Crystal record: Hf2Sn2SeS (P4mm)

Hf2Sn2SeS was modelled from HfGeSe (P4/nmm) by replacing 50% of the Se by S in an ordered pattern, then replacing Ge by Sn.

Method
Our DFT code relaxed the cell in r2SCAN, with our DFT code's soft PAW datasets, plane waves to 500 eV, Gaussian smearing of 0.02 eV. A copy was also relaxed with PBEsol (VASP), the machine-learned potential PET-OMAD-S and LDA (GPAW).

Computing times, on virtual CPUs of a shared AMD EPYC server
Method | k-points | One run
r2SCAN (our DFT code) | 7×7×3 | 31 s on 1 CPU
r2SCAN (VASP) | 7×7×3 | not given
PBEsol (VASP) | 7×7×3 | not given
LDA (GPAW) | 7×7×3 | not given
r2SCAN+SOC (our DFT code) | 7×7×3 | 62 s on 1 CPU
r2SCANh (VASP) | 4×4×2 | not given
PET-OMAD-S | n/a | under 1 s on 1 CPU
One run is the wall time to compute the 6-atom cell from scratch, at fixed geometry with those k-points, plus any analysis of its bands, orbitals and charges, which differs between methods. Semilocal runs correct the energies, forces and stresses of r2SCANh (VASP) for a coarse k-mesh, and a single run's time leaves them out.

The formation energy's elemental references include the S8 molecule.

Properties
Property | Method and value
Formation energy (eV/atom) | r2SCAN gives −0.803, PBEsol gives −0.778, PET-OMAD-S gives −0.789, LDA gives −0.841
Volume per atom (Å³) | r2SCAN gives 21.04, PBEsol gives 20.39, PET-OMAD-S gives 20.43, LDA gives 19.86
Bulk modulus (GPa) | PBEsol gives 112, PET-OMAD-S gives 113
Shear modulus (GPa) | PBEsol gives 40, PET-OMAD-S gives 49
Debye temperature from elasticity (K) | PBEsol gives 251, PET-OMAD-S gives 276
Highest TO phonon at Γ (cm⁻¹) | r2SCAN gives 275, PBEsol gives 274, PET-OMAD-S gives 272, LDA gives 280

It has no band gap in r2SCAN.

Stability
At 0 K, r2SCAN finds no imaginary vibration at the zone centre, though local-orbital PBEsol in the program CP2K finds almost no stiffness against one strain.

Structure
The crystal is tetragonal, P4mm (No. 99), with a = 3.922 Å, c = 8.205 Å. Its sites are Sn 2c (0, 1/2, 0.001); Se 1b (1/2, 1/2, 0.617); S 1a (0, 0, 0.383); Hf 1b (1/2, 1/2, 0.284), 1a (0, 0, 0.715).